Relaxed structures: Au18Cu17Ag

A second Ag atom was put on Cu sites at different distances from the first, in Ag-doped AuCu. All runs used one cell of 36 atoms, in which the atoms and the lattice relaxed.

Au18Cu17Ag (R3m), relaxed in r2SCAN:
{"group": "R3m", "cell": {"a": 8.394, "c": 26.672}, "sites": [["Ag", "3a", 0, 0, 0.9188], ["Au", "3a", 0, 0, 0.1065], ["Au", "3a", 0, 0, 0.437], ["Au", "3a", 0, 0, 0.7816], ["Au", "9b", 0.2209, 0.1104, 0.6746], ["Au", "9b", 0.2217, 0.4435, 0.6742], ["Au", "9b", 0.2221, 0.4442, 0.0059], ["Au", "18c", 0.0008, 0.3336, 0.7697], ["Cu", "3a", 0, 0, 0.2572], ["Cu", "3a", 0, 0, 0.5912], ["Cu", "9b", 0.2014, 0.4027, 0.5188], ["Cu", "9b", 0.2195, 0.439, 0.8533], ["Cu", "9b", 0.2219, 0.4438, 0.1857], ["Cu", "18c", 0.008, 0.3334, 0.2587]]}

Au18Cu17Ag (R3m), relaxed in PBEsol:
{"group": "R3m", "cell": {"a": 8.322, "c": 26.452}, "sites": [["Ag", "3a", 0, 0, 0.0793], ["Au", "3a", 0, 0, 0.2232], ["Au", "3a", 0, 0, 0.564], ["Au", "3a", 0, 0, 0.8945], ["Au", "9b", 0.1101, 0.555, 0.6581], ["Au", "9b", 0.1106, 0.2212, 0.3248], ["Au", "9b", 0.1109, 0.5554, 0.3268], ["Au", "18c", 0, 0.3328, 0.8972], ["Cu", "3a", 0, 0, 0.408], ["Cu", "3a", 0, 0, 0.7422], ["Cu", "9b", 0.0794, 0.5397, 0.8151], ["Cu", "9b", 0.1071, 0.5536, 0.4803], ["Cu", "9b", 0.1105, 0.221, 0.4813], ["Cu", "18c", 0.0013, 0.3407, 0.0744]]}

Au18Cu17Ag (R3m), relaxed in r2SCAN+rVV10:
{"group": "R3m", "cell": {"a": 8.354, "c": 26.488}, "sites": [["Ag", "3a", 0, 0, 0.0808], ["Au", "3a", 0, 0, 0.22], ["Au", "3a", 0, 0, 0.5634], ["Au", "3a", 0, 0, 0.8939], ["Au", "9b", 0.1102, 0.5551, 0.6589], ["Au", "9b", 0.1105, 0.2209, 0.325], ["Au", "9b", 0.1109, 0.5554, 0.3272], ["Au", "18c", 0.0003, 0.3329, 0.8971], ["Cu", "3a", 0, 0, 0.4084], ["Cu", "3a", 0, 0, 0.7426], ["Cu", "9b", 0.0724, 0.5362, 0.8147], ["Cu", "9b", 0.1064, 0.5532, 0.4801], ["Cu", "9b", 0.1109, 0.2218, 0.4811], ["Cu", "18c", 0.0005, 0.3412, 0.0745]]}

Au9Cu8Ag (C2/m), close pair, relaxed in r2SCAN:
{"group": "C2/m", "cell": {"a": 14.517, "b": 8.416, "c": 10.178, "beta": 118.22}, "sites": [["Ag", "4i", 0.1013, 0, 0.1028], ["Au", "4i", 0.0593, 0, 0.3481], ["Au", "4i", 0.1057, 0.5, 0.6485], ["Au", "4i", 0.2282, 0.5, 0.3492], ["Au", "8j", 0.0628, 0.3338, 0.3546], ["Au", "8j", 0.1036, 0.1661, 0.643], ["Au", "8j", 0.2319, 0.1682, 0.3621], ["Cu", "4i", 0.0762, 0.5, 0.8922], ["Cu", "4i", 0.2394, 0, 0.8946], ["Cu", "8j", 0.0798, 0.1894, 0.8873], ["Cu", "8j", 0.0909, 0.339, 0.108], ["Cu", "8j", 0.2386, 0.3271, 0.8899]]}

Au9Cu8Ag (C2/m), close pair, relaxed in PBEsol:
{"group": "C2/m", "cell": {"a": 14.412, "b": 8.332, "c": 10.097, "beta": 118.32}, "sites": [["Ag", "4i", 0.1, 0, 0.1069], ["Au", "4i", 0.0622, 0, 0.3552], ["Au", "4i", 0.104, 0.5, 0.645], ["Au", "4i", 0.2291, 0.5, 0.3516], ["Au", "8j", 0.0633, 0.3338, 0.3552], ["Au", "8j", 0.1028, 0.1664, 0.6418], ["Au", "8j", 0.233, 0.1682, 0.3636], ["Cu", "4i", 0.076, 0.5, 0.8909], ["Cu", "4i", 0.2396, 0, 0.8927], ["Cu", "8j", 0.0786, 0.1831, 0.8865], ["Cu", "8j", 0.0918, 0.3382, 0.1086], ["Cu", "8j", 0.2382, 0.3288, 0.8891]]}

Au9Cu8Ag (C2/m), middle pair, relaxed in r2SCAN:
{"group": "C2/m", "cell": {"a": 14.513, "b": 8.482, "c": 10.096, "beta": 118.21}, "sites": [["Ag", "4i", 0.0778, 0, 0.9113], ["Au", "4i", 0.0636, 0.5, 0.3596], ["Au", "4i", 0.1072, 0, 0.6502], ["Au", "4i", 0.2164, 0, 0.3209], ["Au", "8j", 0.0634, 0.1667, 0.3607], ["Au", "8j", 0.1055, 0.3328, 0.6454], ["Au", "8j", 0.2308, 0.3346, 0.3621], ["Cu", "4i", 0.0927, 0.5, 0.1096], ["Cu", "4i", 0.2224, 0.5, 0.8924], ["Cu", "8j", 0.0729, 0.3401, 0.8886], ["Cu", "8j", 0.0864, 0.2027, 0.1144], ["Cu", "8j", 0.2462, 0.1746, 0.8911]]}

Au9Cu8Ag (C2/m), middle pair, relaxed in PBEsol:
{"group": "C2/m", "cell": {"a": 14.423, "b": 8.361, "c": 10.053, "beta": 118.38}, "sites": [["Ag", "4i", 0.0772, 0, 0.4054], ["Au", "4i", 0.0651, 0.5, 0.8618], ["Au", "4i", 0.105, 0, 0.1456], ["Au", "4i", 0.222, 0, 0.8349], ["Au", "8j", 0.0646, 0.1672, 0.8617], ["Au", "8j", 0.104, 0.3327, 0.1444], ["Au", "8j", 0.2315, 0.3344, 0.8619], ["Cu", "4i", 0.0922, 0.5, 0.6111], ["Cu", "4i", 0.2261, 0.5, 0.3896], ["Cu", "8j", 0.0727, 0.3401, 0.3883], ["Cu", "8j", 0.0885, 0.1951, 0.6147], ["Cu", "8j", 0.2453, 0.1715, 0.3906]]}

Au9Cu8Ag (Cm), far pair, relaxed in r2SCAN:
{"group": "Cm", "cell": {"a": 14.441, "b": 8.51, "c": 10.102, "beta": 118.05}, "sites": [["Ag", "2a", 0.4132, 0, 0.9046], ["Ag", "2a", 0.4201, 0.5, 0.0953], ["Au", "2a", 0.0544, 0.5, 0.3335], ["Au", "2a", 0.1094, 0, 0.6534], ["Au", "2a", 0.2239, 0, 0.3466], ["Au", "2a", 0.279, 0.5, 0.6667], ["Au", "2a", 0.3944, 0.5, 0.3585], ["Au", "2a", 0.4389, 0, 0.6414], ["Au", "4b", 0.0627, 0.1677, 0.3602], ["Au", "4b", 0.105, 0.3339, 0.6408], ["Au", "4b", 0.2283, 0.3339, 0.3592], ["Au", "4b", 0.2706, 0.1678, 0.6397], ["Au", "4b", 0.3941, 0.166, 0.3564], ["Au", "4b", 0.4392, 0.334, 0.6436], ["Cu", "2a", 0.0738, 0, 0.8948], ["Cu", "2a", 0.1126, 0.5, 0.1095], ["Cu", "2a", 0.2207, 0.5, 0.8905], ["Cu", "2a", 0.2595, 0, 0.1052], ["Cu", "4b", 0.0763, 0.3257, 0.889], ["Cu", "4b", 0.0948, 0.1731, 0.1094], ["Cu", "4b", 0.2386, 0.1731, 0.8906], ["Cu", "4b", 0.2571, 0.3257, 0.111], ["Cu", "4b", 0.4156, 0.3169, 0.8873], ["Cu", "4b", 0.4177, 0.183, 0.1127]]}

Au9Cu8Ag (Cm), far pair, relaxed in PBEsol:
{"group": "Cm", "cell": {"a": 14.408, "b": 8.338, "c": 10.095, "beta": 118.43}, "sites": [["Ag", "2a", 0.4114, 0, 0.8976], ["Ag", "2a", 0.4219, 0.5, 0.1023], ["Au", "2a", 0.0605, 0.5, 0.3479], ["Au", "2a", 0.1072, 0, 0.6522], ["Au", "2a", 0.2261, 0, 0.3477], ["Au", "2a", 0.2729, 0.5, 0.6522], ["Au", "2a", 0.3978, 0.5, 0.3635], ["Au", "2a", 0.4355, 0, 0.6365], ["Au", "4b", 0.065, 0.1676, 0.3622], ["Au", "4b", 0.1029, 0.3334, 0.6407], ["Au", "4b", 0.2304, 0.3334, 0.3593], ["Au", "4b", 0.2683, 0.1676, 0.6378], ["Au", "4b", 0.3956, 0.1666, 0.3557], ["Au", "4b", 0.4378, 0.3334, 0.6443], ["Cu", "2a", 0.0742, 0, 0.8937], ["Cu", "2a", 0.1052, 0.5, 0.113], ["Cu", "2a", 0.2281, 0.5, 0.887], ["Cu", "2a", 0.2591, 0, 0.1063], ["Cu", "4b", 0.0764, 0.3309, 0.8887], ["Cu", "4b", 0.0934, 0.1735, 0.1088], ["Cu", "4b", 0.2399, 0.1735, 0.8912], ["Cu", "4b", 0.2569, 0.3309, 0.1113], ["Cu", "4b", 0.4117, 0.3249, 0.8859], ["Cu", "4b", 0.4217, 0.175, 0.1141]]}

Au9Cu8Ag (started in Cm), far pair, relaxed in r2SCAN+rVV10:
{"group": "C2/m", "cell": {"a": 14.457, "b": 8.385, "c": 10.102, "beta": 118.4}, "sites": [["Ag", "4i", 0.2462, 0, 0.9015], ["Au", "4i", 0.0587, 0, 0.3466], ["Au", "4i", 0.1088, 0.5, 0.6596], ["Au", "4i", 0.2301, 0.5, 0.3613], ["Au", "8j", 0.0633, 0.3336, 0.3594], ["Au", "8j", 0.1024, 0.1676, 0.6392], ["Au", "8j", 0.2285, 0.1664, 0.3557], ["Cu", "4i", 0.0578, 0.5, 0.8885], ["Cu", "4i", 0.0924, 0, 0.1052], ["Cu", "8j", 0.0728, 0.1738, 0.8911], ["Cu", "8j", 0.0901, 0.3287, 0.111], ["Cu", "8j", 0.2475, 0.3213, 0.8869]]}
